Relaxed structures: TaCo3

In TaCo3, one Co atom in 24 was replaced by Al or Au. All runs used one cell of 32 atoms, in which the atoms and the lattice relaxed.

TaCo3 (Pm-3m), relaxed in r2SCAN+rVV10:
{"group": "Pm-3m", "cell": {"a": 3.59}, "sites": [["Co", "3c", 0, 0.5, 0.5], ["Ta", "1a", 0, 0, 0]]}

TaCo3 (Pm-3m), relaxed in HSE12:
{"group": "Pm-3m", "cell": {"a": 3.579}, "sites": [["Co", "3c", 0, 0.5, 0.5], ["Ta", "1a", 0, 0, 0]]}

Al substituting for Co in TaCo3 (Pm-3m), 1 in 24, relaxed in r2SCAN:
{"group": "P4/mmm", "cell": {"a": 7.276, "c": 7.131}, "sites": [["Al", "1a", 0, 0, 0], ["Co", "1b", 0, 0, 0.5], ["Co", "1c", 0.5, 0.5, 0], ["Co", "1d", 0.5, 0.5, 0.5], ["Co", "2e", 0, 0.5, 0.5], ["Co", "2f", 0, 0.5, 0], ["Co", "8s", 0, 0.2523, 0.2477], ["Co", "8t", 0.2503, 0.5, 0.2529], ["Ta", "4j", 0.2599, 0.2599, 0], ["Ta", "4k", 0.2486, 0.2486, 0.5]]}

Al substituting for Co in TaCo3 (Pm-3m), 1 in 24, relaxed in PBEsol:
{"group": "P4/mmm", "cell": {"a": 7.253, "c": 7.112}, "sites": [["Al", "1a", 0, 0, 0], ["Co", "1b", 0, 0, 0.5], ["Co", "1c", 0.5, 0.5, 0], ["Co", "1d", 0.5, 0.5, 0.5], ["Co", "2e", 0, 0.5, 0.5], ["Co", "2f", 0, 0.5, 0], ["Co", "8s", 0, 0.2523, 0.2476], ["Co", "8t", 0.2501, 0.5, 0.2528], ["Ta", "4j", 0.26, 0.26, 0], ["Ta", "4k", 0.2485, 0.2485, 0.5]]}

Al substituting for Co in TaCo3 (Pm-3m), 1 in 24, relaxed in r2SCAN+rVV10:
{"group": "P4/mmm", "cell": {"a": 7.254, "c": 7.113}, "sites": [["Al", "1a", 0, 0, 0], ["Co", "1b", 0, 0, 0.5], ["Co", "1c", 0.5, 0.5, 0], ["Co", "1d", 0.5, 0.5, 0.5], ["Co", "2e", 0, 0.5, 0.5], ["Co", "2f", 0, 0.5, 0], ["Co", "8s", 0, 0.2523, 0.2477], ["Co", "8t", 0.2503, 0.5, 0.2529], ["Ta", "4j", 0.2598, 0.2598, 0], ["Ta", "4k", 0.2487, 0.2487, 0.5]]}

Al substituting for Co in TaCo3 (Pm-3m), 1 in 24, relaxed in HSE06:
{"group": "P4/mmm", "cell": {"a": 7.249, "c": 7.102}, "sites": [["Al", "1a", 0, 0, 0], ["Co", "1b", 0, 0, 0.5], ["Co", "1c", 0.5, 0.5, 0], ["Co", "1d", 0.5, 0.5, 0.5], ["Co", "2e", 0, 0.5, 0.5], ["Co", "2f", 0, 0.5, 0], ["Co", "8s", 0, 0.2523, 0.2473], ["Co", "8t", 0.2507, 0.5, 0.2532], ["Ta", "4j", 0.2606, 0.2606, 0], ["Ta", "4k", 0.2487, 0.2487, 0.5]]}

Al substituting for Co in TaCo3 (Pm-3m), 1 in 24, relaxed in HSE12:
{"group": "P4/mmm", "cell": {"a": 7.239, "c": 7.082}, "sites": [["Al", "1a", 0, 0, 0], ["Co", "1b", 0, 0, 0.5], ["Co", "1c", 0.5, 0.5, 0], ["Co", "1d", 0.5, 0.5, 0.5], ["Co", "2e", 0, 0.5, 0.5], ["Co", "2f", 0, 0.5, 0], ["Co", "8s", 0, 0.2526, 0.247], ["Co", "8t", 0.2509, 0.5, 0.2532], ["Ta", "4j", 0.2607, 0.2607, 0], ["Ta", "4k", 0.2488, 0.2488, 0.5]]}

Au substituting for Co in TaCo3 (Pm-3m), 1 in 24, relaxed in r2SCAN:
{"group": "P4/mmm", "cell": {"a": 7.28, "c": 7.183}, "sites": [["Au", "1a", 0, 0, 0], ["Co", "1b", 0, 0, 0.5], ["Co", "1c", 0.5, 0.5, 0], ["Co", "1d", 0.5, 0.5, 0.5], ["Co", "2e", 0, 0.5, 0.5], ["Co", "2f", 0, 0.5, 0], ["Co", "8s", 0, 0.255, 0.2531], ["Co", "8t", 0.251, 0.5, 0.2521], ["Ta", "4j", 0.2603, 0.2603, 0], ["Ta", "4k", 0.2493, 0.2493, 0.5]]}

Au substituting for Co in TaCo3 (Pm-3m), 1 in 24, relaxed in PBEsol:
{"group": "P4/mmm", "cell": {"a": 7.255, "c": 7.163}, "sites": [["Au", "1a", 0, 0, 0], ["Co", "1b", 0, 0, 0.5], ["Co", "1c", 0.5, 0.5, 0], ["Co", "1d", 0.5, 0.5, 0.5], ["Co", "2e", 0, 0.5, 0.5], ["Co", "2f", 0, 0.5, 0], ["Co", "8s", 0, 0.2552, 0.2529], ["Co", "8t", 0.2509, 0.5, 0.252], ["Ta", "4j", 0.2601, 0.2601, 0], ["Ta", "4k", 0.2492, 0.2492, 0.5]]}

Au substituting for Co in TaCo3 (Pm-3m), 1 in 24, relaxed in r2SCAN+rVV10:
{"group": "P4/mmm", "cell": {"a": 7.257, "c": 7.163}, "sites": [["Au", "1a", 0, 0, 0], ["Co", "1b", 0, 0, 0.5], ["Co", "1c", 0.5, 0.5, 0], ["Co", "1d", 0.5, 0.5, 0.5], ["Co", "2e", 0, 0.5, 0.5], ["Co", "2f", 0, 0.5, 0], ["Co", "8s", 0, 0.2549, 0.253], ["Co", "8t", 0.251, 0.5, 0.2521], ["Ta", "4j", 0.2602, 0.2602, 0], ["Ta", "4k", 0.2493, 0.2493, 0.5]]}

Au substituting for Co in TaCo3 (Pm-3m), 1 in 24, relaxed in HSE06:
{"group": "P4/mmm", "cell": {"a": 7.249, "c": 7.161}, "sites": [["Au", "1a", 0, 0, 0], ["Co", "1b", 0, 0, 0.5], ["Co", "1c", 0.5, 0.5, 0], ["Co", "1d", 0.5, 0.5, 0.5], ["Co", "2e", 0, 0.5, 0.5], ["Co", "2f", 0, 0.5, 0], ["Co", "8s", 0, 0.2547, 0.2539], ["Co", "8t", 0.2511, 0.5, 0.2522], ["Ta", "4j", 0.2606, 0.2606, 0], ["Ta", "4k", 0.2493, 0.2493, 0.5]]}

Au substituting for Co in TaCo3 (Pm-3m), 1 in 24, relaxed in HSE12:
{"group": "P4/mmm", "cell": {"a": 7.233, "c": 7.153}, "sites": [["Au", "1a", 0, 0, 0], ["Co", "1b", 0, 0, 0.5], ["Co", "1c", 0.5, 0.5, 0], ["Co", "1d", 0.5, 0.5, 0.5], ["Co", "2e", 0, 0.5, 0.5], ["Co", "2f", 0, 0.5, 0], ["Co", "8s", 0, 0.255, 0.2541], ["Co", "8t", 0.2511, 0.5, 0.2523], ["Ta", "4j", 0.2607, 0.2607, 0], ["Ta", "4k", 0.2492, 0.2492, 0.5]]}
